Relaxed structures: Zn2SSe

In Zn2SSe, one S atom in 8 was replaced by N, P or Cl. All runs used one cell of 32 atoms, in which the atoms and the lattice relaxed.

N substituting for S in Zn2SSe (P63mc), 1 in 8, relaxed in PBE (VASP):
{"group": "P3m1", "cell": {"a": 7.785, "c": 12.93}, "sites": [["N", "1a", 0, 0, 0.6878], ["S", "1a", 0, 0, 0.1888], ["S", "3d", 0.0006, 0.5003, 0.1869], ["S", "3d", 0.5021, 0.0042, 0.6892], ["Se", "1b", "1/3", "2/3", 0.9327], ["Se", "1c", "2/3", "1/3", 0.4364], ["Se", "3d", 0.1625, 0.3251, 0.4395], ["Se", "3d", 0.3303, 0.1651, 0.9311], ["Zn", "1a", 0, 0, 0.0086], ["Zn", "1a", 0, 0, 0.5362], ["Zn", "1b", "1/3", "2/3", 0.7366], ["Zn", "1c", "2/3", "1/3", 0.2453], ["Zn", "3d", 0.0028, 0.5014, 0.5105], ["Zn", "3d", 0.1665, 0.3329, 0.2473], ["Zn", "3d", 0.2842, 0.1421, 0.7336], ["Zn", "3d", 0.5005, 0.001, 0.0045]]}

P substituting for S in Zn2SSe (P63mc), 1 in 8, relaxed in PBE (VASP):
{"group": "P3m1", "cell": {"a": 7.888, "c": 13.008}, "sites": [["P", "1a", 0, 0, 0.6868], ["S", "1a", 0, 0, 0.1872], ["S", "3d", 0.5001, 0.0002, 0.1877], ["S", "3d", 0.5004, 0.0007, 0.688], ["Se", "1b", "1/3", "2/3", 0.9361], ["Se", "1c", "2/3", "1/3", 0.4371], ["Se", "3d", 0.1667, 0.3334, 0.4351], ["Se", "3d", 0.3351, 0.1675, 0.9365], ["Zn", "1a", 0, 0, 0.0058], ["Zn", "1a", 0, 0, 0.5105], ["Zn", "1b", "1/3", "2/3", 0.7428], ["Zn", "1c", "2/3", "1/3", 0.2454], ["Zn", "3d", 0.0003, 0.5002, 0.0069], ["Zn", "3d", 0.001, 0.5005, 0.5076], ["Zn", "3d", 0.1669, 0.3337, 0.2444], ["Zn", "3d", 0.3255, 0.1628, 0.743]]}

Cl substituting for S in Zn2SSe (P63mc), 1 in 8, relaxed in PBE (VASP):
{"group": "P3m1", "cell": {"a": 7.979, "c": 13.048}, "sites": [["Cl", "1a", 0, 0, 0.6852], ["S", "1a", 0, 0, 0.1882], ["S", "3d", 0.0026, 0.5013, 0.6871], ["S", "3d", 0.5001, 0.0003, 0.1884], ["Se", "1b", "1/3", "2/3", 0.9388], ["Se", "1c", "2/3", "1/3", 0.4358], ["Se", "3d", 0.1689, 0.3377, 0.4362], ["Se", "3d", 0.3335, 0.1668, 0.9386], ["Zn", "1a", 0, 0, 0.0072], ["Zn", "1a", 0, 0, 0.487], ["Zn", "1b", "1/3", "2/3", 0.7483], ["Zn", "1c", "2/3", "1/3", 0.2423], ["Zn", "3d", 0.0005, 0.5002, 0.008], ["Zn", "3d", 0.1671, 0.3343, 0.2424], ["Zn", "3d", 0.3599, 0.18, 0.7498], ["Zn", "3d", 0.5016, 0.0032, 0.5051]]}
